Relaxed structures: KBa2TlI6

One point defect at a time was put into KBa2TlI6: I vacancy (site 1 of 2); Ba vacancy (site 1 of 2); Ba vacancy (site 2 of 2). The perfect cell has 30 atoms. Its lattice was held, and the atoms relaxed.

A neutral I vacancy (site 1 of 2) in KBa2TlI6 (R3), 30-atom cell, spin-polarized, relaxed in r2SCAN:
29
Lattice="4.4357 7.6829 0 4.4357 -7.6829 0 0 0 -23.142" pbc="T T T"
K 4.454 7.614 -23.062
Ba 4.428 2.46 -22.289
I 7.39 2.097 -20.567
I 3.165 5.201 -20.623
I 2.637 0.056 -20.546
Tl 4.378 -2.691 -19.068
Ba 4.373 7.512 -18.341
I 5.816 -0.551 -16.666
I 5.394 -5.075 -16.588
I 1.8 -2.54 -16.638
K 4.281 2.433 -15.579
Ba 4.373 -2.693 -14.243
I 3.183 4.857 -13.131
I 3.295 0.299 -12.956
Tl 4.11 -6.849 -11.937
Ba 4.483 2.717 -10.768
I 1.427 -2.241 -9.278
I 6.298 0.171 -9.326
I 1.391 2.407 -9.306
K 4.511 -2.448 -7.72
Ba 0.083 0.036 -7.069
I 3.259 -4.903 -5.357
I 7.165 -2.374 -5.308
I 3.03 -0.287 -5.272
Tl 4.497 2.584 -3.829
Ba 4.476 -2.587 -3.076
I 5.716 0.19 -1.443
I 1.81 2.602 -1.442
I 5.92 4.735 -1.354

A neutral I vacancy (site 1 of 2) in KBa2TlI6 (R3), 30-atom cell, spin-polarized, relaxed in PBEsol:
29
Lattice="4.3811 7.5883 0 4.3811 -7.5883 0 0 0 -22.4639" pbc="T T T"
K 4.396 7.528 -22.422
Ba 4.377 2.441 -21.579
I 7.336 2.089 -19.954
I 3.13 5.179 -20.001
I 2.597 0.039 -19.938
Tl 4.345 -2.64 -18.505
Ba 4.337 7.449 -17.756
I 5.745 -0.552 -16.161
I 5.352 -4.942 -16.106
I 1.837 -2.477 -16.141
K 4.276 2.429 -15.121
Ba 4.341 -2.631 -13.776
I 3.179 4.842 -12.727
I 3.184 0.322 -12.577
Tl 4.116 -6.94 -11.568
Ba 4.421 2.67 -10.428
I 1.368 -2.129 -9.117
I 6.234 0.136 -9.079
I 1.349 2.315 -9.046
K 4.411 -2.444 -7.558
Ba 0.058 0.014 -6.825
I 3.184 -4.834 -5.209
I 7.041 -2.4 -5.174
I 3 -0.302 -5.127
Tl 4.424 2.538 -3.723
Ba 4.411 -2.563 -2.966
I 5.61 0.218 -1.411
I 1.826 2.58 -1.405
I 5.816 4.643 -1.337

A neutral I vacancy (site 1 of 2) in KBa2TlI6 (R3), 30-atom cell, spin-polarized, relaxed in HSE06:
29
Lattice="4.446 7.7008 0 4.446 -7.7008 0 0 0 -23.2946" pbc="T T T"
K 4.466 7.637 -23.253
Ba 4.443 2.471 -22.435
I 3.206 5.212 -20.759
I 2.632 0.079 -20.695
I 7.404 2.077 -20.716
Tl 4.388 -2.701 -19.217
Ba 4.392 7.529 -18.488
I 1.809 -2.532 -16.757
I 5.853 -0.563 -16.801
I 5.388 -5.099 -16.708
K 4.292 2.429 -15.684
Ba 4.402 -2.684 -14.392
I 3.158 4.803 -13.213
I 3.391 0.279 -13.031
Tl 4.088 -6.838 -12.016
Ba 4.47 2.718 -10.825
I 6.328 0.222 -9.367
I 1.381 2.392 -9.374
I 1.373 -2.299 -9.253
K 4.521 -2.45 -7.784
Ba 0.079 0.046 -7.101
I 3.305 -4.915 -5.364
I 7.162 -2.338 -5.33
I 3.019 -0.302 -5.299
Tl 4.505 2.6 -3.858
Ba 4.485 -2.582 -3.099
I 5.689 0.192 -1.439
I 1.83 2.661 -1.429
I 5.957 4.722 -1.353

A neutral Ba vacancy (site 1 of 2) in KBa2TlI6 (R3), 30-atom cell, spin-polarized, relaxed in r2SCAN:
29
Lattice="4.4357 7.6829 0 4.4357 -7.6829 0 0 0 -23.142" pbc="T T T"
K 0 0 -23.103
Ba 4.436 2.561 -22.292
I 2.64 0.128 -20.629
I 7.44 2.222 -20.629
I 3.227 5.332 -20.629
Tl 4.436 -2.561 -19.187
Ba 0 0 -18.36
I 5.637 -4.859 -16.763
I 1.845 -2.453 -16.763
I 5.825 -0.371 -16.763
K 4.436 2.561 -15.479
Ba 4.436 -2.561 -14.419
I 2.889 0.27 -13.05
I 7.193 2.367 -13.05
I 3.225 5.046 -13.05
Tl 0 0 -11.03
Ba 4.436 2.561 -10.878
I 6.226 0.013 -9.387
I 1.334 2.284 -9.387
I 5.747 5.386 -9.387
K 4.436 -2.561 -7.681
I 2.798 -4.692 -5.239
I 7.1 -2.914 -5.239
I 3.409 -0.077 -5.239
Tl 4.436 2.561 -3.956
Ba 4.436 -2.561 -3.006
I 5.699 0.289 -1.459
I 1.837 2.603 -1.459
I 5.772 4.791 -1.459

A neutral Ba vacancy (site 1 of 2) in KBa2TlI6 (R3), 30-atom cell, spin-polarized, relaxed in PBEsol:
29
Lattice="4.3811 7.5883 0 4.3811 -7.5883 0 0 0 -22.4639" pbc="T T T"
Ba 4.381 2.529 -21.482
I 2.568 0.062 -20.049
I 7.425 2.193 -20.049
I 3.15 5.333 -20.049
Tl 4.381 -2.529 -18.625
Ba 0 0 -17.768
I 5.561 -4.76 -16.306
I 1.86 -2.436 -16.306
I 5.723 -0.393 -16.306
K 4.381 2.529 -15.05
Ba 4.381 -2.529 -13.95
I 2.872 0.287 -12.717
I 7.078 2.344 -12.717
I 3.194 4.958 -12.717
Tl 0 0 -10.815
Ba 4.381 2.529 -10.53
I 6.173 0.075 -9.068
I 1.359 2.205 -9.068
I 5.611 5.309 -9.068
K 4.381 -2.529 -7.64
I 2.671 -4.454 -5.069
I 6.903 -3.049 -5.069
I 3.57 -0.086 -5.069
Tl 4.381 2.529 -3.745
Ba 4.381 -2.529 -2.836
I 5.583 0.361 -1.396
I 1.902 2.572 -1.396
I 5.658 4.655 -1.396
K 0 0 -0.024

A neutral Ba vacancy (site 2 of 2) in KBa2TlI6 (R3), 30-atom cell, relaxed in r2SCAN:
29
Lattice="4.4357 7.6829 0 4.4357 -7.6829 0 0 0 -23.142" pbc="T T T"
K 0 0 -22.542
Ba 4.436 2.561 -22.2
I 3.173 -4.75 -20.735
I 6.963 -2.56 -20.735
I 3.171 -0.373 -20.735
Tl 4.436 -2.561 -18.997
I 5.572 -4.74 -17.214
I 1.981 -2.456 -17.214
I 5.755 -0.487 -17.214
K 4.436 2.561 -15.749
Ba 4.436 -2.561 -14.705
I 3.162 0.269 -13.178
I 7.058 2.604 -13.178
I 3.087 4.81 -13.178
Tl 0 0 -11.517
Ba 4.436 2.561 -10.852
I 6.23 0.137 -9.125
I 1.439 2.219 -9.125
I 5.638 5.327 -9.125
K 4.436 -2.561 -7.582
Ba 0 0 -6.782
I 3.274 -4.899 -5.099
I 7.041 -2.398 -5.099
I 2.992 -0.386 -5.099
Tl 4.436 2.561 -3.716
Ba 4.436 -2.561 -2.736
I 5.851 0.316 -1.313
I 1.784 2.458 -1.313
I 5.673 4.909 -1.313

A neutral Ba vacancy (site 2 of 2) in KBa2TlI6 (R3), 30-atom cell, relaxed in PBEsol:
29
Lattice="4.3811 7.5883 0 4.3811 -7.5883 0 0 0 -22.4639" pbc="T T T"
K 0 0 -21.911
Ba 4.381 2.529 -21.546
I 3.125 -4.685 -20.146
I 6.876 -2.539 -20.146
I 3.142 -0.364 -20.146
Tl 4.381 -2.529 -18.421
I 5.462 -4.703 -16.666
I 1.959 -2.378 -16.666
I 5.723 -0.507 -16.666
K 4.381 2.529 -15.314
Ba 4.381 -2.529 -14.207
I 3.112 0.293 -12.782
I 6.953 2.549 -12.782
I 3.079 4.747 -12.782
Tl 0 0 -11.195
Ba 4.381 2.529 -10.499
I 6.196 0.137 -8.864
I 1.402 2.154 -8.864
I 5.545 5.298 -8.864
K 4.381 -2.529 -7.41
Ba 0 0 -6.535
I 3.219 -4.81 -4.952
I 6.937 -2.396 -4.952
I 2.987 -0.383 -4.952
Tl 4.381 2.529 -3.633
Ba 4.381 -2.529 -2.638
I 5.769 0.341 -1.315
I 1.792 2.421 -1.315
I 5.582 4.826 -1.315

A neutral Ba vacancy (site 2 of 2) in KBa2TlI6 (R3), 30-atom cell, relaxed in HSE06:
29
Lattice="4.446 7.7008 0 4.446 -7.7008 0 0 0 -23.2946" pbc="T T T"
K 0 0 -22.709
Ba 4.446 2.567 -22.333
I 3.172 -4.739 -20.846
I 6.964 -2.584 -20.846
I 3.202 -0.378 -20.846
Tl 4.446 -2.567 -19.134
I 5.58 -4.711 -17.349
I 2.022 -2.477 -17.349
I 5.736 -0.513 -17.349
K 4.446 2.567 -15.85
Ba 4.446 -2.567 -14.83
I 3.219 0.252 -13.249
I 7.064 2.662 -13.249
I 3.055 4.787 -13.249
Tl 0 0 -11.61
Ba 4.446 2.567 -10.93
I 6.263 0.172 -9.184
I 1.463 2.191 -9.184
I 5.611 5.338 -9.184
K 4.446 -2.567 -7.659
Ba 0 0 -6.837
I 3.308 -4.917 -5.138
I 7.05 -2.377 -5.138
I 2.98 -0.406 -5.138
Tl 4.446 2.567 -3.732
Ba 4.446 -2.567 -2.787
I 5.81 0.301 -1.294
I 1.801 2.519 -1.294
I 5.727 4.881 -1.294
